Relaxed structures: KSn4P3O12

In KSn4P3O12, a fraction x of the K atoms was replaced by Rb. Every composition used one cell of 40 atoms with 2 of these sites, and the atoms and the lattice relaxed.

KSn4P3O12 (R3c), relaxed in r2SCAN (VASP):
{"group": "R3c", "cell": {"a": 9.796, "c": 24.533}, "sites": [["K", "6a", 0, 0, 0.3441], ["O", "18b", 0.0115, 0.1772, 0.2466], ["O", "18b", 0.0372, 0.446, 0.0499], ["O", "18b", 0.1211, 0.4149, 0.5963], ["O", "18b", 0.1352, 0.3441, 0.4834], ["P", "18b", 0.1358, 0.3384, 0.9272], ["Sn", "6a", 0, 0, 0.1937], ["Sn", "18b", 0.0774, 0.4916, 0.7237]]}

KSn4P3O12 (R3c), relaxed in LAK (VASP):
{"group": "R3c", "cell": {"a": 9.832, "c": 24.796}, "sites": [["K", "6a", 0, 0, 0.1568], ["O", "18b", 0.012, 0.4792, 0.8498], ["O", "18b", 0.047, 0.2642, 0.0705], ["O", "18b", 0.1215, 0.3744, 0.2819], ["O", "18b", 0.17, 0.4881, 0.4206], ["P", "18b", 0.006, 0.4621, 0.4059], ["Sn", "6a", 0, 0, 0.3065], ["Sn", "18b", 0.1483, 0.4108, 0.6103]]}

KSn4P3O12 (R3c), relaxed in PBEsol (SIESTA):
{"group": "R3c", "cell": {"a": 9.508, "c": 23.616}, "sites": [["K", "6a", 0, 0, 0.346], ["O", "18b", 0.0232, 0.4452, 0.0429], ["O", "18b", 0.0328, 0.1953, 0.2482], ["O", "18b", 0.1217, 0.3469, 0.4833], ["O", "18b", 0.1348, 0.423, 0.6019], ["P", "18b", 0.1337, 0.34, 0.9272], ["Sn", "6a", 0, 0, 0.1909], ["Sn", "18b", 0.0687, 0.247, 0.0574]]}

RbKSn8P6O24 (R3), relaxed in PBE (VASP):
{"group": "R3", "cell": {"a": 10.168, "c": 25.381}, "sites": [["K", "3a", 0, 0, 0.8427], ["O", "9b", 0.0009, 0.8308, 0.7459], ["O", "9b", 0.0358, 0.4366, 0.0531], ["O", "9b", 0.0461, 0.5965, 0.552], ["O", "9b", 0.1158, 0.4141, 0.5955], ["O", "9b", 0.1168, 0.6949, 0.094], ["O", "9b", 0.1361, 0.794, 0.9825], ["O", "9b", 0.1387, 0.3472, 0.4834], ["O", "9b", 0.1626, 0.4956, 0.9122], ["P", "9b", 0.1371, 0.3357, 0.927], ["P", "9b", 0.1429, 0.8033, 0.4273], ["Rb", "3a", 0, 0, 0.345], ["Sn", "3a", 0, 0, 0.1958], ["Sn", "3a", 0, 0, 0.6955], ["Sn", "9b", 0.0686, 0.5764, 0.2232], ["Sn", "9b", 0.0709, 0.4996, 0.7238]]}

RbKSn8P6O24 (R3), relaxed in LAK (VASP):
{"group": "R3", "cell": {"a": 9.899, "c": 24.962}, "sites": [["K", "3a", 0, 0, 0.8431], ["O", "9b", 0.011, 0.1771, 0.2464], ["O", "9b", 0.0136, 0.8366, 0.7467], ["O", "9b", 0.0317, 0.4428, 0.0524], ["O", "9b", 0.0434, 0.5877, 0.5516], ["O", "9b", 0.1168, 0.4032, 0.5951], ["O", "9b", 0.1173, 0.7066, 0.0936], ["O", "9b", 0.1432, 0.8042, 0.983], ["O", "9b", 0.1461, 0.3455, 0.4838], ["P", "9b", 0.128, 0.3364, 0.9272], ["P", "9b", 0.1339, 0.7925, 0.4274], ["Rb", "3a", 0, 0, 0.3457], ["Sn", "3a", 0, 0, 0.1949], ["Sn", "3a", 0, 0, 0.6945], ["Sn", "9b", 0.0724, 0.8148, 0.5561], ["Sn", "9b", 0.0764, 0.255, 0.057]]}

RbKSn8P6O24 (R3), relaxed in PBEsol (SIESTA):
{"group": "R3", "cell": {"a": 9.56, "c": 23.818}, "sites": [["K", "3a", 0, 0, 0.154], ["O", "9b", 0.0086, 0.5529, 0.3506], ["O", "9b", 0.0135, 0.4583, 0.8498], ["O", "9b", 0.0448, 0.7983, 0.566], ["O", "9b", 0.0477, 0.2465, 0.0659], ["O", "9b", 0.1083, 0.3504, 0.2893], ["O", "9b", 0.1141, 0.7563, 0.7901], ["O", "9b", 0.1695, 0.4709, 0.4186], ["O", "9b", 0.173, 0.7009, 0.9177], ["P", "9b", 0.0049, 0.4642, 0.4065], ["P", "9b", 0.0093, 0.5422, 0.9058], ["Rb", "3a", 0, 0, 0.6528], ["Sn", "3a", 0, 0, 0.3081], ["Sn", "3a", 0, 0, 0.808], ["Sn", "9b", 0.152, 0.7333, 0.1097], ["Sn", "9b", 0.1539, 0.4197, 0.6094]]}

RbSn4P3O12 (F-43c), relaxed in PBE (VASP):
{"group": "F-43c", "cell": {"a": 14.588}, "sites": [["O", "96h", 0.0234, 0.0841, 0.6887], ["P", "24d", 0, 0, 0.25], ["Rb", "8a", 0, 0, 0], ["Sn", "32e", 0.149, 0.149, 0.149]]}

RbSn4P3O12 (F-43c), relaxed in LAK (VASP):
{"group": "F-43c", "cell": {"a": 14.277}, "sites": [["O", "96h", 0.0228, 0.0855, 0.1882], ["P", "24d", 0, 0, 0.25], ["Rb", "8a", 0, 0, 0], ["Sn", "32e", 0.1509, 0.1509, 0.1509]]}

RbSn4P3O12 (F-43c), relaxed in PBEsol (SIESTA):
{"group": "F-43c", "cell": {"a": 13.729}, "sites": [["O", "96h", 0.0106, 0.0946, 0.6869], ["P", "24d", 0, 0, 0.25], ["Rb", "8a", 0, 0, 0], ["Sn", "32e", 0.1535, 0.1535, 0.1535]]}
